Relaxed structures: YScN2

Films of YScN2 with (010) faces were cut to different thicknesses. Each has the bulk's composition, and bare surfaces. Indices refer to the conventional cell of the ordered crystal (C2/m). On the cubic axes of the simpler crystal in which Sc and Y aren't told apart, (010) is of the type {110}. The in-plane lattice was held at the bulk's, and all atoms relaxed.

YScN2 (C2/m), relaxed in r2SCAN (VASP):
{"group": "C2/m", "cell": {"a": 5.772, "b": 10.018, "c": 5.754, "beta": 109.11}, "sites": [["N", "4i", 0.2312, 0, 0.7459], ["N", "8j", 0.2421, 0.1663, 0.2548], ["Sc", "2a", 0, 0, 0], ["Sc", "4h", 0, 0.1632, 0.5], ["Y", "2d", 0, 0.5, 0.5], ["Y", "4g", 0, 0.3317, 0]]}

YScN2 (C2/m), relaxed in PBEsol (Quantum ESPRESSO):
{"group": "C2/m", "cell": {"a": 5.719, "b": 9.929, "c": 5.703, "beta": 109.1}, "sites": [["N", "4i", 0.2305, 0, 0.7456], ["N", "8j", 0.2419, 0.1663, 0.2551], ["Sc", "2a", 0, 0, 0], ["Sc", "4h", 0, 0.1636, 0.5], ["Y", "2d", 0, 0.5, 0.5], ["Y", "4g", 0, 0.3321, 0]]}

The (010) surface of YScN2 (C2/m), 5.0 Å film, relaxed in r2SCAN (VASP):
12
Lattice="5.7544 0.0002 0 -1.8895 5.4535 0 0 0 16.336" pbc="T T F"
Y 0 0 6.502
N 3.718 1.522 6.614
N 0.147 3.931 6.614
Sc 1.932 2.727 6.708
Y 2.877 0 8.168
N 0.893 1.332 8.168
Sc -0.945 2.727 8.168
N 2.971 4.122 8.168
Sc 1.932 2.727 9.628
N 3.718 1.522 9.722
N 0.147 3.931 9.722
Y 0 0 9.834

The (010) surface of YScN2 (C2/m), 5.0 Å film, relaxed in PBEsol (Quantum ESPRESSO):
12
Lattice="5.7032 0.0007 0 -1.8721 5.4043 0 0 0 16.336" pbc="T T F"
Y 0 0 6.514
N 3.696 1.506 6.625
N 0.135 3.899 6.625
Sc 1.916 2.703 6.716
Y 2.852 0 8.168
N 0.892 1.33 8.168
Sc -0.936 2.702 8.168
N 2.94 4.075 8.168
Sc 1.916 2.703 9.62
N 3.696 1.506 9.711
N 0.135 3.899 9.711
Y 0 0 9.822

The (010) surface of YScN2 (C2/m), 9.9 Å film, relaxed in r2SCAN (VASP):
24
Lattice="5.7544 0.0002 0 -1.8895 5.4535 0 0 0 21.3031" pbc="T T F"
Y 0 0 6.448
N 3.769 1.485 6.618
N 0.096 3.969 6.618
Sc 1.932 2.727 6.723
Sc -0.945 2.727 7.941
N 0.911 1.375 7.984
N 2.954 4.078 7.984
Y 2.877 0 8.068
Y 0 0 9.835
N 3.767 1.357 9.919
Sc 1.932 2.727 9.94
N 0.098 4.097 9.919
Sc 2.877 0 11.363
N 1.043 1.37 11.384
N 2.822 4.083 11.384
Y -0.945 2.727 11.468
Y 1.932 2.727 13.235
N 3.899 1.352 13.319
N -0.034 4.102 13.319
Sc 0 0 13.362
Sc 2.877 0 14.58
N 1.041 1.242 14.685
N 2.824 4.211 14.685
Y -0.945 2.727 14.855

The (010) surface of YScN2 (C2/m), 9.9 Å film, relaxed in PBEsol (Quantum ESPRESSO):
24
Lattice="5.7032 0.0007 0 -1.8721 5.4043 0 0 0 21.3031" pbc="T T F"
Y 0 0 6.486
N 3.733 1.479 6.659
N 0.098 3.926 6.659
Sc 1.916 2.703 6.755
N 0.903 1.365 8.012
Sc -0.936 2.702 7.986
N 2.928 4.04 8.012
Y 2.852 0 8.1
Y 0 0 9.839
N 3.732 1.346 9.926
Sc 1.916 2.703 9.94
N 0.099 4.059 9.926
Sc 2.852 0 11.363
N 1.035 1.357 11.377
N 2.796 4.048 11.377
Y -0.936 2.702 11.464
Y 1.916 2.703 13.204
Sc 0 0 13.318
N 3.864 1.338 13.291
N -0.033 4.067 13.291
Sc 2.852 0 14.548
N 1.034 1.224 14.644
N 2.797 4.181 14.644
Y -0.936 2.702 14.817

The (010) surface of YScN2 (C2/m), 14.9 Å film, relaxed in r2SCAN (VASP):
36
Lattice="5.7544 0.0002 0 -1.8895 5.4535 0 0 0 26.2703" pbc="T T F"
Y 0 0 6.428
N 3.765 1.489 6.59
N 0.1 3.965 6.59
Sc 1.932 2.727 6.7
Sc -0.945 2.727 7.938
N 0.914 1.376 7.986
N 2.951 4.078 7.986
Y 2.877 0 8.062
Y 0 0 9.789
N 3.756 1.383 9.853
Sc 1.932 2.727 9.884
N 0.109 4.071 9.853
N 1.013 1.347 11.433
Y -0.945 2.727 11.431
N 2.852 4.107 11.433
Sc 2.877 0 11.461
Sc 0 0 13.135
N 3.878 1.254 13.135
Y 1.932 2.727 13.135
N -0.013 4.2 13.135
Sc 2.877 0 14.809
N 1.013 1.347 14.838
Y -0.945 2.727 14.839
N 2.852 4.107 14.838
N 3.756 1.383 16.417
Sc 1.932 2.727 16.386
N 0.109 4.071 16.417
Y 0 0 16.481
Y 2.877 0 18.208
N 0.914 1.376 18.284
Sc -0.945 2.727 18.332
N 2.951 4.078 18.284
Sc 1.932 2.727 19.571
N 3.765 1.489 19.68
N 0.1 3.965 19.68
Y 0 0 19.842

The (010) surface of YScN2 (C2/m), 14.9 Å film, relaxed in PBEsol (Quantum ESPRESSO):
36
Lattice="5.7032 0.0007 0 -1.8721 5.4043 0 0 0 26.2703" pbc="T T F"
Y 0 0 6.49
N 3.729 1.483 6.653
N 0.102 3.922 6.653
Sc 1.916 2.703 6.755
N 0.906 1.365 8.036
Sc -0.936 2.702 8.007
N 2.926 4.04 8.036
Y 2.852 0 8.115
Y 0 0 9.819
N 3.724 1.372 9.882
Sc 1.916 2.703 9.913
N 0.107 4.033 9.882
N 1.007 1.334 11.448
N 2.824 4.071 11.448
Sc 2.852 0 11.477
Y -0.936 2.702 11.453
Sc 0 0 13.135
N 3.841 1.239 13.135
Y 1.916 2.703 13.135
N -0.01 4.166 13.135
Sc 2.852 0 14.793
N 1.007 1.334 14.822
Y -0.936 2.702 14.817
N 2.824 4.071 14.822
N 3.724 1.372 16.389
Sc 1.916 2.703 16.358
N 0.107 4.033 16.389
Y 0 0 16.452
Y 2.852 0 18.156
N 0.906 1.365 18.234
N 2.926 4.04 18.234
Sc -0.936 2.702 18.263
Sc 1.916 2.703 19.515
N 3.729 1.483 19.617
N 0.102 3.922 19.617
Y 0 0 19.781
